Relaxed structures: CsPbI3

A uniaxial stress strained CsPbI3 along [100]. Positive strain is tensile. The atoms and the rest of the lattice relaxed, so that the only stress is the imposed one.

CsPbI3 (Pnma), relaxed in r2SCAN+rVV10:
{"group": "Pnma", "cell": {"a": 10.451, "b": 4.792, "c": 17.738}, "sites": [["Cs", "4c", 0.0832, 0.25, 0.8286], ["I", "4c", 0.0326, 0.75, 0.3857], ["I", "4c", 0.1615, 0.75, 0.9976], ["I", "4c", 0.2003, 0.25, 0.214], ["Pb", "4c", 0.1605, 0.75, 0.5609]]}

CsPbI3 (Pnma), -0.8% uniaxial strain along [100], relaxed in HSE06:
{"group": "Pnma", "cell": {"a": 10.736, "b": 4.871, "c": 18.121}, "sites": [["Cs", "4c", 0.078, 0.25, 0.827], ["I", "4c", 0.0254, 0.75, 0.3907], ["I", "4c", 0.1645, 0.75, 0.9979], ["I", "4c", 0.206, 0.25, 0.2119], ["Pb", "4c", 0.163, 0.75, 0.5598]]}

CsPbI3 (Pnma), -0.8% uniaxial strain along [100], relaxed in PBEsol:
{"group": "Pnma", "cell": {"a": 10.34, "b": 4.776, "c": 17.674}, "sites": [["Cs", "4c", 0.0815, 0.25, 0.828], ["I", "4c", 0.0325, 0.75, 0.3874], ["I", "4c", 0.1598, 0.75, 0.9985], ["I", "4c", 0.2011, 0.25, 0.2149], ["Pb", "4c", 0.1613, 0.75, 0.5605]]}

CsPbI3 (Pnma), -0.8% uniaxial strain along [100], relaxed in r2SCAN:
{"group": "Pnma", "cell": {"a": 10.59, "b": 4.863, "c": 18.05}, "sites": [["Cs", "4c", 0.0823, 0.25, 0.8282], ["I", "4c", 0.0295, 0.75, 0.3883], ["I", "4c", 0.1634, 0.75, 0.9981], ["I", "4c", 0.2025, 0.25, 0.2123], ["Pb", "4c", 0.1617, 0.75, 0.5606]]}

CsPbI3 (Pnma), -0.8% uniaxial strain along [100], relaxed in r2SCAN+rVV10:
{"group": "Pnma", "cell": {"a": 10.366, "b": 4.81, "c": 17.769}, "sites": [["Cs", "4c", 0.0843, 0.25, 0.8287], ["I", "4c", 0.033, 0.75, 0.3856], ["I", "4c", 0.1614, 0.75, 0.9976], ["I", "4c", 0.1995, 0.25, 0.2137], ["Pb", "4c", 0.1605, 0.75, 0.5608]]}

CsPbI3 (Pnma), -1.6% uniaxial strain along [100], relaxed in HSE06:
{"group": "Pnma", "cell": {"a": 10.649, "b": 4.883, "c": 18.175}, "sites": [["Cs", "4c", 0.0801, 0.25, 0.8273], ["I", "4c", 0.0267, 0.75, 0.3906], ["I", "4c", 0.1642, 0.75, 0.9984], ["I", "4c", 0.2048, 0.25, 0.2115], ["Pb", "4c", 0.1628, 0.75, 0.56]]}

CsPbI3 (Pnma), -1.6% uniaxial strain along [100], relaxed in PBEsol:
{"group": "Pnma", "cell": {"a": 10.257, "b": 4.793, "c": 17.714}, "sites": [["Cs", "4c", 0.0829, 0.25, 0.8281], ["I", "4c", 0.033, 0.75, 0.3873], ["I", "4c", 0.1596, 0.75, 0.9986], ["I", "4c", 0.2002, 0.25, 0.2146], ["Pb", "4c", 0.1613, 0.75, 0.5605]]}

CsPbI3 (Pnma), -1.6% uniaxial strain along [100], relaxed in r2SCAN:
{"group": "Pnma", "cell": {"a": 10.505, "b": 4.878, "c": 18.093}, "sites": [["Cs", "4c", 0.0839, 0.25, 0.8283], ["I", "4c", 0.0302, 0.75, 0.3882], ["I", "4c", 0.1632, 0.75, 0.9983], ["I", "4c", 0.2015, 0.25, 0.212], ["Pb", "4c", 0.1616, 0.75, 0.5606]]}

CsPbI3 (Pnma), -1.6% uniaxial strain along [100], relaxed in r2SCAN+rVV10:
{"group": "Pnma", "cell": {"a": 10.283, "b": 4.829, "c": 17.799}, "sites": [["Cs", "4c", 0.085, 0.25, 0.8288], ["I", "4c", 0.0333, 0.75, 0.3854], ["I", "4c", 0.1614, 0.75, 0.9975], ["I", "4c", 0.1991, 0.25, 0.2136], ["Pb", "4c", 0.1604, 0.75, 0.5608]]}

CsPbI3 (Pnma), -2.4% uniaxial strain along [100], relaxed in HSE06:
{"group": "Pnma", "cell": {"a": 10.563, "b": 4.895, "c": 18.223}, "sites": [["Cs", "4c", 0.0829, 0.25, 0.8276], ["I", "4c", 0.0277, 0.75, 0.3902], ["I", "4c", 0.164, 0.75, 0.9987], ["I", "4c", 0.2032, 0.25, 0.211], ["Pb", "4c", 0.1627, 0.75, 0.5602]]}

CsPbI3 (Pnma), -2.4% uniaxial strain along [100], relaxed in PBEsol:
{"group": "Pnma", "cell": {"a": 10.174, "b": 4.81, "c": 17.751}, "sites": [["Cs", "4c", 0.0838, 0.25, 0.8282], ["I", "4c", 0.0336, 0.75, 0.3872], ["I", "4c", 0.1595, 0.75, 0.9986], ["I", "4c", 0.1997, 0.25, 0.2144], ["Pb", "4c", 0.1613, 0.75, 0.5605]]}

CsPbI3 (Pnma), -2.4% uniaxial strain along [100], relaxed in r2SCAN:
{"group": "Pnma", "cell": {"a": 10.419, "b": 4.894, "c": 18.133}, "sites": [["Cs", "4c", 0.085, 0.25, 0.8285], ["I", "4c", 0.0309, 0.75, 0.3881], ["I", "4c", 0.1631, 0.75, 0.9984], ["I", "4c", 0.2009, 0.25, 0.2117], ["Pb", "4c", 0.1616, 0.75, 0.5606]]}

CsPbI3 (Pnma), -2.4% uniaxial strain along [100], relaxed in r2SCAN+rVV10:
{"group": "Pnma", "cell": {"a": 10.199, "b": 4.848, "c": 17.828}, "sites": [["Cs", "4c", 0.0855, 0.25, 0.8289], ["I", "4c", 0.0335, 0.75, 0.3853], ["I", "4c", 0.1614, 0.75, 0.9973], ["I", "4c", 0.1988, 0.25, 0.2134], ["Pb", "4c", 0.1604, 0.75, 0.5607]]}

CsPbI3 (Pnma), -2.4% uniaxial strain along [100], other dimensions held, relaxed in HSE06:
{"group": "Pnma", "cell": {"a": 10.563, "b": 4.86, "c": 18.068}, "sites": [["Cs", "4c", 0.0819, 0.25, 0.8276], ["I", "4c", 0.0284, 0.75, 0.3894], ["I", "4c", 0.1633, 0.75, 0.9985], ["I", "4c", 0.2031, 0.25, 0.2121], ["Pb", "4c", 0.1624, 0.75, 0.5604]]}

CsPbI3 (Pnma), -2.4% uniaxial strain along [100], other dimensions held, relaxed in PBEsol:
{"group": "Pnma", "cell": {"a": 10.174, "b": 4.761, "c": 17.633}, "sites": [["Cs", "4c", 0.0831, 0.25, 0.8284], ["I", "4c", 0.035, 0.75, 0.3861], ["I", "4c", 0.1588, 0.75, 0.9984], ["I", "4c", 0.1998, 0.25, 0.2151], ["Pb", "4c", 0.1605, 0.75, 0.5607]]}

CsPbI3 (Pnma), -2.4% uniaxial strain along [100], other dimensions held, relaxed in r2SCAN:
{"group": "Pnma", "cell": {"a": 10.419, "b": 4.848, "c": 18.006}, "sites": [["Cs", "4c", 0.0844, 0.25, 0.8285], ["I", "4c", 0.0319, 0.75, 0.3871], ["I", "4c", 0.1623, 0.75, 0.9981], ["I", "4c", 0.2008, 0.25, 0.2125], ["Pb", "4c", 0.1611, 0.75, 0.5608]]}

CsPbI3 (Pnma), -2.4% uniaxial strain along [100], other dimensions held, relaxed in r2SCAN+rVV10:
{"group": "Pnma", "cell": {"a": 10.199, "b": 4.792, "c": 17.738}, "sites": [["Cs", "4c", 0.0847, 0.25, 0.829], ["I", "4c", 0.0352, 0.75, 0.3843], ["I", "4c", 0.1606, 0.75, 0.9973], ["I", "4c", 0.1992, 0.25, 0.2138], ["Pb", "4c", 0.1595, 0.75, 0.5608]]}
